Relaxed structures: Pb3CdTe4

The Cd and Pb atoms of Pb3CdTe4 were arranged in different patterns on the sites that they share. All patterns used one cell of 16 atoms with 8 of these sites, and the atoms and the lattice relaxed.

Pb3CdTe4 (I4/mmm), unstable to distortion according to a learned potential, relaxed in PBEsol (VASP):
{"group": "I4/mmm", "cell": {"a": 6.358, "c": 25.237}, "sites": [["Cd", "4e", 0, 0, 0.3785], ["Pb", "4c", 0, 0.5, 0], ["Pb", "4d", 0, 0.5, 0.25], ["Pb", "4e", 0, 0, 0.1274], ["Te", "2a", 0, 0, 0], ["Te", "2b", 0, 0, 0.5], ["Te", "4e", 0, 0, 0.2597], ["Te", "8g", 0, 0.5, 0.1246]]}

Pb3CdTe4 (Imma), unstable to distortion according to a learned potential, relaxed in PBEsol (VASP):
{"group": "Imma", "cell": {"a": 6.37, "b": 6.377, "c": 25.133}, "sites": [["Cd", "4e", 0, 0.25, 0.1884], ["Pb", "4e", 0, 0.25, 0.4339], ["Pb", "4e", 0, 0.25, 0.6888], ["Pb", "4e", 0, 0.25, 0.9389], ["Te", "4e", 0, 0.25, 0.0706], ["Te", "4e", 0, 0.25, 0.3053], ["Te", "4e", 0, 0.25, 0.5601], ["Te", "4e", 0, 0.25, 0.8143]]}
